Relaxed structures: In3Ga2As3Sb2

A uniaxial stress strained In3Ga2As3Sb2 along [100]. Positive strain is tensile. Indices refer to the conventional cell of the ordered crystal (I-4m2). The atoms and the rest of the lattice relaxed, so that the only stress is the imposed one.

In3Ga2As3Sb2 (I-4m2), relaxed in PBEsol (VASP):
{"group": "I-4m2", "cell": {"a": 4.313, "c": 30.513}, "sites": [["As", "2a", 0, 0, 0], ["As", "4e", 0, 0, 0.2002], ["Ga", "4f", 0, 0.5, 0.0435], ["In", "2c", 0, 0.5, 0.25], ["In", "4f", 0, 0.5, 0.6504], ["Sb", "4e", 0, 0, 0.4069]]}

In3Ga2As3Sb2 (I-4m2), -0.8% uniaxial strain along [100], relaxed in r2SCAN (VASP):
{"group": "Imm2", "cell": {"a": 4.292, "b": 4.326, "c": 30.778}, "sites": [["As", "2b", 0, 0.5, 0.2001], ["As", "2b", 0, 0.5, 0.7997], ["As", "2b", 0, 0.5, 0.9999], ["Ga", "2a", 0, 0, 0.5437], ["Ga", "2a", 0, 0, 0.9565], ["In", "2a", 0, 0, 0.1506], ["In", "2a", 0, 0, 0.3497], ["In", "2a", 0, 0, 0.7501], ["Sb", "2b", 0, 0.5, 0.4067], ["Sb", "2b", 0, 0.5, 0.593]]}

In3Ga2As3Sb2 (I-4m2), -0.8% uniaxial strain along [100], relaxed in PBEsol (VASP):
{"group": "Imm2", "cell": {"a": 4.278, "b": 4.315, "c": 30.631}, "sites": [["As", "2a", 0, 0, 0.2], ["As", "2a", 0, 0, 0.7997], ["As", "2a", 0, 0, 0.9999], ["Ga", "2b", 0, 0.5, 0.5437], ["Ga", "2b", 0, 0.5, 0.9566], ["In", "2b", 0, 0.5, 0.1505], ["In", "2b", 0, 0.5, 0.3498], ["In", "2b", 0, 0.5, 0.7502], ["Sb", "2a", 0, 0, 0.4067], ["Sb", "2a", 0, 0, 0.593]]}

In3Ga2As3Sb2 (I-4m2), -0.8% uniaxial strain along [100], relaxed in TM (VASP):
{"group": "Imm2", "cell": {"a": 4.268, "b": 4.308, "c": 30.531}, "sites": [["As", "2b", 0, 0.5, 0.1999], ["As", "2b", 0, 0.5, 0.7999], ["As", "2b", 0, 0.5, 0.9998], ["Ga", "2a", 0, 0, 0.5431], ["Ga", "2a", 0, 0, 0.9569], ["In", "2a", 0, 0, 0.1504], ["In", "2a", 0, 0, 0.3502], ["In", "2a", 0, 0, 0.7502], ["Sb", "2b", 0, 0.5, 0.4072], ["Sb", "2b", 0, 0.5, 0.5924]]}

In3Ga2As3Sb2 (I-4m2), -1.6% uniaxial strain along [100], relaxed in r2SCAN (VASP):
{"group": "Imm2", "cell": {"a": 4.257, "b": 4.326, "c": 30.893}, "sites": [["As", "2a", 0, 0, 0.1999], ["As", "2a", 0, 0, 0.7996], ["As", "2a", 0, 0, 0.9998], ["Ga", "2b", 0, 0.5, 0.5438], ["Ga", "2b", 0, 0.5, 0.9566], ["In", "2b", 0, 0.5, 0.1507], ["In", "2b", 0, 0.5, 0.3499], ["In", "2b", 0, 0.5, 0.7503], ["Sb", "2a", 0, 0, 0.4067], ["Sb", "2a", 0, 0, 0.5928]]}

In3Ga2As3Sb2 (I-4m2), -1.6% uniaxial strain along [100], relaxed in PBEsol (VASP):
{"group": "Imm2", "cell": {"a": 4.244, "b": 4.316, "c": 30.751}, "sites": [["As", "2a", 0, 0, 0.1998], ["As", "2a", 0, 0, 0.7996], ["As", "2a", 0, 0, 0.9998], ["Ga", "2b", 0, 0.5, 0.5438], ["Ga", "2b", 0, 0.5, 0.9567], ["In", "2b", 0, 0.5, 0.1506], ["In", "2b", 0, 0.5, 0.35], ["In", "2b", 0, 0.5, 0.7503], ["Sb", "2a", 0, 0, 0.4066], ["Sb", "2a", 0, 0, 0.5928]]}

In3Ga2As3Sb2 (I-4m2), -2.4% uniaxial strain along [100], relaxed in r2SCAN (VASP):
{"group": "Imm2", "cell": {"a": 4.223, "b": 4.327, "c": 31.006}, "sites": [["As", "2b", 0, 0.5, 0.1997], ["As", "2b", 0, 0.5, 0.7994], ["As", "2b", 0, 0.5, 0.9998], ["Ga", "2a", 0, 0, 0.5439], ["Ga", "2a", 0, 0, 0.9568], ["In", "2a", 0, 0, 0.1507], ["In", "2a", 0, 0, 0.3501], ["In", "2a", 0, 0, 0.7504], ["Sb", "2b", 0, 0.5, 0.4066], ["Sb", "2b", 0, 0.5, 0.5927]]}

In3Ga2As3Sb2 (I-4m2), -2.4% uniaxial strain along [100], relaxed in PBEsol (VASP):
{"group": "Imm2", "cell": {"a": 4.209, "b": 4.317, "c": 30.87}, "sites": [["As", "2a", 0, 0, 0.1997], ["As", "2a", 0, 0, 0.7995], ["As", "2a", 0, 0, 0.9997], ["Ga", "2b", 0, 0.5, 0.5439], ["Ga", "2b", 0, 0.5, 0.9568], ["In", "2b", 0, 0.5, 0.1507], ["In", "2b", 0, 0.5, 0.3501], ["In", "2b", 0, 0.5, 0.7504], ["Sb", "2a", 0, 0, 0.4065], ["Sb", "2a", 0, 0, 0.5927]]}

In3Ga2As3Sb2 (I-4m2), -2.4% uniaxial strain along [100], relaxed in TM (VASP):
{"group": "Imm2", "cell": {"a": 4.199, "b": 4.309, "c": 30.792}, "sites": [["As", "2a", 0, 0, 0.1997], ["As", "2a", 0, 0, 0.7997], ["As", "2a", 0, 0, 0.9995], ["Ga", "2b", 0, 0.5, 0.5434], ["Ga", "2b", 0, 0.5, 0.9569], ["In", "2b", 0, 0.5, 0.1508], ["In", "2b", 0, 0.5, 0.3505], ["In", "2b", 0, 0.5, 0.7506], ["Sb", "2a", 0, 0, 0.4068], ["Sb", "2a", 0, 0, 0.5922]]}

In3Ga2As3Sb2 (I-4m2), -2.4% uniaxial strain along [100], other dimensions held, relaxed in r2SCAN (VASP):
{"group": "Imm2", "cell": {"a": 4.223, "b": 4.327, "c": 30.694}, "sites": [["As", "2b", 0, 0.5, 0.1997], ["As", "2b", 0, 0.5, 0.7994], ["As", "2b", 0, 0.5, 0.9997], ["Ga", "2a", 0, 0, 0.5438], ["Ga", "2a", 0, 0, 0.9569], ["In", "2a", 0, 0, 0.1508], ["In", "2a", 0, 0, 0.3501], ["In", "2a", 0, 0, 0.7504], ["Sb", "2b", 0, 0.5, 0.4066], ["Sb", "2b", 0, 0.5, 0.5926]]}

In3Ga2As3Sb2 (I-4m2), -2.4% uniaxial strain along [100], other dimensions held, relaxed in PBEsol (VASP):
{"group": "Imm2", "cell": {"a": 4.209, "b": 4.313, "c": 30.513}, "sites": [["As", "2b", 0, 0.5, 0.1997], ["As", "2b", 0, 0.5, 0.7995], ["As", "2b", 0, 0.5, 0.9997], ["Ga", "2a", 0, 0, 0.5438], ["Ga", "2a", 0, 0, 0.9569], ["In", "2a", 0, 0, 0.1508], ["In", "2a", 0, 0, 0.3501], ["In", "2a", 0, 0, 0.7504], ["Sb", "2b", 0, 0.5, 0.4066], ["Sb", "2b", 0, 0.5, 0.5926]]}

In3Ga2As3Sb2 (I-4m2), -2.4% uniaxial strain along [100], other dimensions held, relaxed in TM (VASP):
{"group": "Imm2", "cell": {"a": 4.199, "b": 4.302, "c": 30.428}, "sites": [["As", "2a", 0, 0, 0.1999], ["As", "2a", 0, 0, 0.7996], ["As", "2a", 0, 0, 0.9995], ["Ga", "2b", 0, 0.5, 0.5436], ["Ga", "2b", 0, 0.5, 0.9566], ["In", "2b", 0, 0.5, 0.1509], ["In", "2b", 0, 0.5, 0.3502], ["In", "2b", 0, 0.5, 0.7507], ["Sb", "2a", 0, 0, 0.4067], ["Sb", "2a", 0, 0, 0.5924]]}
